Computed properties of BaLaTe2F (P4/nmm)

This crystal was derived from BaLaSe2F (P4/nmm) by replacing Se by Te.

HSE06: hybrid DFT (VASP), gave the structure
r2SCAN: meta-GGA DFT (VASP), relaxed for itself
PET-MAD-S 1.6+D3(BJ): machine-learned potential, relaxed for itself
MN15: hybrid DFT (VASP), at the HSE06 geometry

Computing times, on virtual CPUs of a shared Intel Xeon server
Method | k-points | One run
HSE06 (VASP) | 4×4×1 | 8.4 min on 12 CPUs
r2SCAN (VASP) | 6×6×2 | 5.2 min on 8 CPUs
MN15 (VASP) | 3×3×1 | 7.2 min on 2 CPUs
PET-MAD-S 1.6+D3(BJ) | n/a | under 1 s on 1 CPU
One run is the wall time to compute the 10-atom cell from scratch, at fixed geometry with those k-points, plus any analysis of its bands, orbitals and charges, which differs between methods. Semilocal runs correct the energies, forces and stresses of HSE06 (VASP) for a coarse k-mesh, and a single run's time leaves them out.

A machine-learned potential finds that this structure, once disturbed, distorts and gains at least 59 meV per atom. Spin-orbit coupling is left out of the properties listed below, though the crystal holds Te. MN15 is a global hybrid meta-GGA of the Minnesota family, with many parameters that were fitted to molecules. MN15 typically makes a semiconductor's gap 1.1 eV too wide. The HSE06 k-mesh is coarse, which can put its gap about 0.05 eV off.

Property | HSE06 | r2SCAN | PET-MAD-S 1.6+D3(BJ) | MN15
Band gap (eV) | 0.45 | 0.20 | n/a | 1.75
Formation energy (eV/atom) | −2.493 | −2.580 | −2.625 | n/a
Volume per atom (Å³) | 33.39 | 33.49 | 32.62 | n/a
Bulk modulus (GPa) | n/a | n/a | 41 | n/a

In HSE06 the valence edge is mainly Te p; the conduction edge is mainly La d.

At 0 K, PET-MAD-S 1.6+D3(BJ) finds no imaginary vibration in a supercell of 40 atoms.

The crystal is tetragonal (P4/nmm). Its primitive cell in POSCAR format:
BaLaTe2F
1.0
4.5773 0 0
0 4.5773 0
0 0 15.9371
F Te Ba La
2 4 2 2
Direct
0 0 0
0.5 0.5 0
0.5 0 0.4084
0 0.5 0.5916
0.5 0 0.8092
0 0.5 0.1908
0.5 0 0.0881
0 0.5 0.9119
0.5 0 0.6245
0 0.5 0.3755

Ba has 4 F at 2.69 Å; La has 6 Te at 2.94 to 3.44 Å.